Relaxed structures: K4H2ClBr

In K4H2ClBr at 6 GPa, every K atom was replaced by Na, Rb or Cs. Each began in the structure of K4H2ClBr, and the atoms and the lattice relaxed at 6 GPa within its symmetry.

K4H2ClBr (P2/m), at 6 GPa, relaxed in HSE06 (our DFT code):
{"group": "P2/m", "cell": {"a": 6.883, "b": 3.974, "c": 6.961, "beta": 109.26}, "sites": [["Br", "1f", 0, 0.5, 0.5], ["Cl", "1g", 0.5, 0, 0.5], ["H", "1a", 0, 0, 0], ["H", "1e", 0.5, 0.5, 0], ["K", "2m", 0.2721, 0, 0.7956], ["K", "2n", 0.2434, 0.5, 0.2098]]}

K4H2ClBr (P2/m), at 6 GPa, relaxed in mBEEF (VASP):
{"group": "P2/m", "cell": {"a": 6.962, "b": 4.02, "c": 7.027, "beta": 109.3}, "sites": [["Br", "1f", 0, 0.5, 0.5], ["Cl", "1g", 0.5, 0, 0.5], ["H", "1a", 0, 0, 0], ["H", "1e", 0.5, 0.5, 0], ["K", "2m", 0.2713, 0, 0.7935], ["K", "2n", 0.2441, 0.5, 0.212]]}

K4H2ClBr (P2/m), at 6 GPa, relaxed in LAK (VASP):
{"group": "P2/m", "cell": {"a": 6.879, "b": 3.978, "c": 6.91, "beta": 109.44}, "sites": [["Br", "1f", 0, 0.5, 0.5], ["Cl", "1g", 0.5, 0, 0.5], ["H", "1a", 0, 0, 0], ["H", "1e", 0.5, 0.5, 0], ["K", "2m", 0.2733, 0, 0.7979], ["K", "2n", 0.2434, 0.5, 0.208]]}

K4H2ClBr (P2/m), at 6 GPa, relaxed in WC (SIESTA):
{"group": "P2/m", "cell": {"a": 6.803, "b": 3.93, "c": 6.903, "beta": 109.21}, "sites": [["Br", "1f", 0, 0.5, 0.5], ["Cl", "1g", 0.5, 0, 0.5], ["H", "1a", 0, 0, 0], ["H", "1e", 0.5, 0.5, 0], ["K", "2m", 0.2726, 0, 0.7962], ["K", "2n", 0.2435, 0.5, 0.2092]]}

Na4H2ClBr (P2/m), at 6 GPa, relaxed in HSE06 (our DFT code):
{"group": "P2/m", "cell": {"a": 6.2, "b": 3.604, "c": 6.234, "beta": 109.57}, "sites": [["Br", "1e", 0.5, 0.5, 0], ["Cl", "1g", 0.5, 0, 0.5], ["H", "1a", 0, 0, 0], ["H", "1f", 0, 0.5, 0.5], ["Na", "2m", 0.2034, 0, 0.7276], ["Na", "2n", 0.2084, 0.5, 0.2433]]}

Na4H2ClBr (P2/m), at 6 GPa, relaxed in PBEsol (our DFT code):
{"group": "P2/m", "cell": {"a": 6.174, "b": 3.575, "c": 6.183, "beta": 109.5}, "sites": [["Br", "1e", 0.5, 0.5, 0], ["Cl", "1g", 0.5, 0, 0.5], ["H", "1a", 0, 0, 0], ["H", "1f", 0, 0.5, 0.5], ["Na", "2m", 0.2028, 0, 0.7273], ["Na", "2n", 0.2078, 0.5, 0.2432]]}

Na4H2ClBr (P2/m), at 6 GPa, relaxed in r2SCAN (our DFT code):
{"group": "P2/m", "cell": {"a": 6.179, "b": 3.599, "c": 6.224, "beta": 109.61}, "sites": [["Br", "1e", 0.5, 0.5, 0], ["Cl", "1g", 0.5, 0, 0.5], ["H", "1a", 0, 0, 0], ["H", "1f", 0, 0.5, 0.5], ["Na", "2m", 0.2035, 0, 0.7276], ["Na", "2n", 0.2085, 0.5, 0.2434]]}

Na4H2ClBr (P2/m), at 6 GPa, relaxed in LAK (VASP):
{"group": "P2/m", "cell": {"a": 6.134, "b": 3.632, "c": 6.198, "beta": 109.84}, "sites": [["Br", "1e", 0.5, 0.5, 0], ["Cl", "1g", 0.5, 0, 0.5], ["H", "1a", 0, 0, 0], ["H", "1f", 0, 0.5, 0.5], ["Na", "2m", 0.203, 0, 0.7298], ["Na", "2n", 0.21, 0.5, 0.2468]]}

Rb4H2ClBr (P2/m), at 6 GPa, relaxed in HSE06 (our DFT code):
{"group": "P2/m", "cell": {"a": 7.143, "b": 4.121, "c": 7.324, "beta": 108.95}, "sites": [["Br", "1f", 0, 0.5, 0.5], ["Cl", "1g", 0.5, 0, 0.5], ["H", "1a", 0, 0, 0], ["H", "1e", 0.5, 0.5, 0], ["Rb", "2m", 0.2723, 0, 0.7965], ["Rb", "2n", 0.2432, 0.5, 0.209]]}

Rb4H2ClBr (P2/m), at 6 GPa, relaxed in PBEsol (our DFT code):
{"group": "P2/m", "cell": {"a": 7.034, "b": 4.058, "c": 7.238, "beta": 108.89}, "sites": [["Br", "1f", 0, 0.5, 0.5], ["Cl", "1g", 0.5, 0, 0.5], ["H", "1a", 0, 0, 0], ["H", "1e", 0.5, 0.5, 0], ["Rb", "2m", 0.273, 0, 0.7978], ["Rb", "2n", 0.243, 0.5, 0.2078]]}

Rb4H2ClBr (P2/m), at 6 GPa, relaxed in r2SCAN (our DFT code):
{"group": "P2/m", "cell": {"a": 7.172, "b": 4.141, "c": 7.216, "beta": 109.35}, "sites": [["Br", "1f", 0, 0.5, 0.5], ["Cl", "1g", 0.5, 0, 0.5], ["H", "1a", 0, 0, 0], ["H", "1e", 0.5, 0.5, 0], ["Rb", "2m", 0.2736, 0, 0.7996], ["Rb", "2n", 0.2424, 0.5, 0.2059]]}

Rb4H2ClBr (P2/m), at 6 GPa, relaxed in mBEEF (VASP):
{"group": "P2/m", "cell": {"a": 7.251, "b": 4.184, "c": 7.365, "beta": 109.15}, "sites": [["Br", "1f", 0, 0.5, 0.5], ["Cl", "1g", 0.5, 0, 0.5], ["H", "1a", 0, 0, 0], ["H", "1e", 0.5, 0.5, 0], ["Rb", "2m", 0.2715, 0, 0.7945], ["Rb", "2n", 0.2438, 0.5, 0.2112]]}

Rb4H2ClBr (P2/m), at 6 GPa, relaxed in LAK (VASP):
{"group": "P2/m", "cell": {"a": 7.199, "b": 4.159, "c": 7.234, "beta": 109.4}, "sites": [["Br", "1f", 0, 0.5, 0.5], ["Cl", "1g", 0.5, 0, 0.5], ["H", "1a", 0, 0, 0], ["H", "1e", 0.5, 0.5, 0], ["Rb", "2m", 0.2739, 0, 0.8], ["Rb", "2n", 0.2427, 0.5, 0.2061]]}

Cs4H2ClBr (P2/m), at 6 GPa, relaxed in HSE06 (our DFT code):
{"group": "P2/m", "cell": {"a": 7.351, "b": 4.221, "c": 7.853, "beta": 107.99}, "sites": [["Br", "1f", 0, 0.5, 0.5], ["Cl", "1g", 0.5, 0, 0.5], ["Cs", "2m", 0.2733, 0, 0.799], ["Cs", "2n", 0.2426, 0.5, 0.2066], ["H", "1a", 0, 0, 0], ["H", "1e", 0.5, 0.5, 0]]}

Cs4H2ClBr (P2/m), at 6 GPa, relaxed in PBEsol (our DFT code) (doubtful: it relaxed to a cell whose proportions differ from the given one's by over 8%):
{"group": "P2/m", "cell": {"a": 7.184, "b": 4.113, "c": 7.772, "beta": 107.65}, "sites": [["Br", "1f", 0, 0.5, 0.5], ["Cl", "1g", 0.5, 0, 0.5], ["Cs", "2m", 0.2748, 0, 0.8021], ["Cs", "2n", 0.2422, 0.5, 0.2038], ["H", "1a", 0, 0, 0], ["H", "1e", 0.5, 0.5, 0]]}

Cs4H2ClBr (P2/m), at 6 GPa, relaxed in r2SCAN (our DFT code):
{"group": "P2/m", "cell": {"a": 7.296, "b": 4.169, "c": 7.924, "beta": 107.5}, "sites": [["Br", "1f", 0, 0.5, 0.5], ["Cl", "1g", 0.5, 0, 0.5], ["Cs", "2m", 0.2742, 0, 0.8004], ["Cs", "2n", 0.2426, 0.5, 0.2053], ["H", "1a", 0, 0, 0], ["H", "1e", 0.5, 0.5, 0]]}

Cs4H2ClBr (P2/m), at 6 GPa, relaxed in mBEEF (VASP):
{"group": "P2/m", "cell": {"a": 7.524, "b": 4.325, "c": 7.865, "beta": 108.44}, "sites": [["Br", "1f", 0, 0.5, 0.5], ["Cl", "1g", 0.5, 0, 0.5], ["Cs", "2m", 0.2724, 0, 0.7967], ["Cs", "2n", 0.2433, 0.5, 0.2089], ["H", "1a", 0, 0, 0], ["H", "1e", 0.5, 0.5, 0]]}

Cs4H2ClBr (P2/m), at 6 GPa, relaxed in LAK (VASP):
{"group": "P2/m", "cell": {"a": 7.431, "b": 4.249, "c": 7.886, "beta": 107.96}, "sites": [["Br", "1f", 0, 0.5, 0.5], ["Cl", "1g", 0.5, 0, 0.5], ["Cs", "2m", 0.2744, 0, 0.8002], ["Cs", "2n", 0.2428, 0.5, 0.2056], ["H", "1a", 0, 0, 0], ["H", "1e", 0.5, 0.5, 0]]}

Cs4H2ClBr (P2/m), at 6 GPa, relaxed in WC (SIESTA):
{"group": "P2/m", "cell": {"a": 7.208, "b": 4.13, "c": 7.814, "beta": 107.64}, "sites": [["Br", "1f", 0, 0.5, 0.5], ["Cl", "1g", 0.5, 0, 0.5], ["Cs", "2m", 0.2737, 0, 0.7994], ["Cs", "2n", 0.2429, 0.5, 0.2066], ["H", "1a", 0, 0, 0], ["H", "1e", 0.5, 0.5, 0]]}
